Relaxed structures: CdO

Films of CdO with (110) faces were cut to different thicknesses. Each has the bulk's composition, and bare surfaces. The in-plane lattice was held at the bulk's, and all atoms relaxed.

The (110) surface of CdO (Fm-3m), 5.0 Å film, relaxed in r2SCAN (VASP):
6
Lattice="4.7245 0 0 0 3.3407 0 0 0 16.3139" pbc="T T F"
O 0 1.67 6.57
Cd 2.362 1.67 6.551
Cd 0 0 8.157
O 2.362 0 8.157
O 0 1.67 9.744
Cd 2.362 1.67 9.763

The (110) surface of CdO (Fm-3m), 5.0 Å film, relaxed in PBEsol (GPAW):
6
Lattice="4.6866 0 0 0 3.3139 0 0 0 16.3139" pbc="T T F"
O 0 1.657 6.598
Cd 2.343 1.657 6.565
Cd 0 0 8.157
O 2.343 0 8.157
O 0 1.657 9.716
Cd 2.343 1.657 9.749

The (110) surface of CdO (Fm-3m), 6.6 Å film, relaxed in r2SCAN (VASP):
8
Lattice="4.7245 0 0 0 3.3407 0 0 0 17.9709" pbc="T T F"
O 0 1.67 6.556
Cd 2.362 1.67 6.58
Cd 0 0 8.068
O 2.362 0 8.113
O 0 1.67 9.858
Cd 2.362 1.67 9.903
Cd 0 0 11.391
O 2.362 0 11.414

The (110) surface of CdO (Fm-3m), 6.6 Å film, relaxed in PBEsol (GPAW):
8
Lattice="4.6866 0 0 0 3.3139 0 0 0 17.9709" pbc="T T F"
O 0 1.657 6.584
Cd 2.343 1.657 6.6
Cd 0 0 8.075
O 2.343 0 8.119
O 0 1.657 9.852
Cd 2.343 1.657 9.896
Cd 0 0 11.371
O 2.343 0 11.387

The (110) surface of CdO (Fm-3m), 8.3 Å film, relaxed in r2SCAN (VASP):
10
Lattice="4.7245 0 0 0 3.3407 0 0 0 19.6279" pbc="T T F"
O 0 1.67 6.554
Cd 2.362 1.67 6.556
Cd 0 0 8.095
O 2.362 0 8.12
O 0 1.67 9.814
Cd 2.362 1.67 9.814
Cd 0 0 11.533
O 2.362 0 11.508
O 0 1.67 13.074
Cd 2.362 1.67 13.072

The (110) surface of CdO (Fm-3m), 9.9 Å film, relaxed in r2SCAN (VASP):
12
Lattice="4.7245 0 0 0 3.3407 0 0 0 21.2848" pbc="T T F"
O 0 1.67 6.546
Cd 2.362 1.67 6.554
Cd 0 0 8.074
O 2.362 0 8.106
O 0 1.67 9.824
Cd 2.362 1.67 9.835
Cd 0 0 11.45
O 2.362 0 11.461
O 0 1.67 13.179
Cd 2.362 1.67 13.211
Cd 0 0 14.731
O 2.362 0 14.739

The (110) surface of CdO (Fm-3m), 9.9 Å film, relaxed in PBEsol (GPAW):
12
Lattice="4.6866 0 0 0 3.3139 0 0 0 21.2848" pbc="T T F"
O 0 1.657 6.586
Cd 2.343 1.657 6.588
Cd 0 0 8.094
O 2.343 0 8.126
O 0 1.657 9.832
Cd 2.343 1.657 9.842
Cd 0 0 11.442
O 2.343 0 11.453
O 0 1.657 13.159
Cd 2.343 1.657 13.191
Cd 0 0 14.697
O 2.343 0 14.699
